Relaxed structures: Mo3ReS8

In Mo3ReS8, one Mo atom in 6 (site 1 of 3) was replaced by V or Bi. All runs used one cell of 24 atoms, in which the atoms and the lattice relaxed.

V substituting for Mo (site 1 of 3) in Mo3ReS8 (Pmm2), 1 in 6, relaxed in PBE+D3(BJ):
{"group": "Amm2", "cell": {"a": 11.81, "b": 6.305, "c": 10.85}, "sites": [["Mo", "2a", 0, 0, 0.3321], ["Mo", "2b", 0.5, 0, 0.1703], ["Mo", "2b", 0.5, 0, 0.6673], ["Mo", "4d", 0, 0.25, 0.0827], ["Re", "4e", 0.5, 0.23, 0.4154], ["S", "4c", 0.1298, 0, 0.6693], ["S", "4c", 0.132, 0, 0.1653], ["S", "4c", 0.361, 0, 0.3317], ["S", "4c", 0.3725, 0, 0.8408], ["S", "8f", 0.1295, 0.245, 0.9138], ["S", "8f", 0.3678, 0.2499, 0.583], ["V", "2a", 0, 0, 0.8325]]}

Bi substituting for Mo (site 1 of 3) in Mo3ReS8 (Pmm2), 1 in 6, relaxed in PBE+D3(BJ):
{"group": "Amm2", "cell": {"a": 11.753, "b": 6.573, "c": 11.236}, "sites": [["Bi", "2a", 0, 0, 0.8342], ["Mo", "2a", 0, 0, 0.3352], ["Mo", "2b", 0.5, 0, 0.1655], ["Mo", "2b", 0.5, 0, 0.6647], ["Mo", "4d", 0, 0.2437, 0.5807], ["Re", "4e", 0.5, 0.2469, 0.4194], ["S", "4c", 0.1264, 0, 0.1644], ["S", "4c", 0.1377, 0, 0.6506], ["S", "4c", 0.3733, 0, 0.3359], ["S", "4c", 0.3748, 0, 0.8374], ["S", "8f", 0.1377, 0.2251, 0.4229], ["S", "8f", 0.3702, 0.2498, 0.5831]]}
